Relaxed structures: Zr5Nb

In Zr5Nb, every Zr atom was replaced by Ti or Ta. Each began in the structure of Zr5Nb, and the atoms and the lattice relaxed within its symmetry.

Zr5Nb (Pmmm), unstable to distortion according to a learned potential, relaxed in PBE (GPAW):
{"group": "Pmmm", "cell": {"a": 3.086, "b": 4.642, "c": 9.278}, "sites": [["Nb", "1a", 0, 0, 0], ["Zr", "1h", 0.5, 0.5, 0.5], ["Zr", "2q", 0, 0, 0.3274], ["Zr", "2t", 0.5, 0.5, 0.1593]]}

Ta5Nb (Pmmm), held on the lattice of Zr5Nb, relaxed in PBE (GPAW):
{"group": "Pmmm", "cell": {"a": 3.086, "b": 4.643, "c": 9.277}, "sites": [["Nb", "1a", 0, 0, 0], ["Ta", "1h", 0.5, 0.5, 0.5], ["Ta", "2q", 0, 0, 0.3343], ["Ta", "2t", 0.5, 0.5, 0.1716]]}
